Orthorhombic Fe2AlGe from first principles

Fe2AlGe was built from Fe2AlGe (P4/mmm) by rearranging the Al and Ge atoms into a pattern of space group Fmm2.

VASP relaxed the cell in PBEsol, with PBE PAW potentials (Al, Fe, Ge_d), a 500 eV cutoff, Gaussian smearing of 0.1 eV. A copy was also relaxed with the machine-learned potential PET-OMat-S.

Computing times, on virtual CPUs of a shared AMD EPYC server
Method | k-points | One run
PBEsol (VASP) | 6×6×6 | 9.4 min on 16 CPUs
PET-OMat-S | n/a | under 1 s on 1 CPU
One run is the wall time to compute the 16-atom cell from scratch, at fixed geometry with those k-points, plus any analysis of its bands, orbitals and charges, which differs between methods.

The density of states is a broadened average over interpolated bands, and can be 20% or more from the value at the Fermi level itself. The spins were started parallel, and another order may lie lower. The k-mesh alone can make changes of about 3% in the density of states, so its trend here is hardly resolved.

Property | PBEsol | PET-OMat-S
Formation energy (eV/atom) | −0.308 | −0.213
Spin moment per atom (μB) | 0.03 | n/a
Volume per atom (Å³) | 11.39 | 11.77
Bulk modulus (GPa) | n/a | 176
Density of states within 0.4 eV of E_F (states/eV per atom) | 0.90 | n/a

It has no band gap in PBEsol, and the states at the Fermi level are mainly Fe d. r2SCAN in the program GPAW has no result, as it didn't converge within the allowed steps.

At 0 K, PET-OMat-S finds no imaginary vibration at the zone centre. In PBEsol another ordering, of space group I4/mmm, lies 8 meV/atom lower.

data_Fe2AlGe
_symmetry_space_group_name_H-M 'Fmm2'
_symmetry_Int_Tables_number 42
_cell_length_a 5.675
_cell_length_b 11.35
_cell_length_c 11.317
_cell_angle_alpha 90
_cell_angle_beta 90
_cell_angle_gamma 90
loop_
_atom_site_label
_atom_site_fract_x
_atom_site_fract_y
_atom_site_fract_z
Al1 0 0.2455 0.2504
Al2 0 0 0.496
Ge1 0 0 0.0061
Fe1 0.2623 0.1246 0.3776
Fe2 0.2497 0.1257 0.1225
Al3 0 0 0.2539
Ge2 0 0.2442 0.4994
Ge3 0 0 0.7442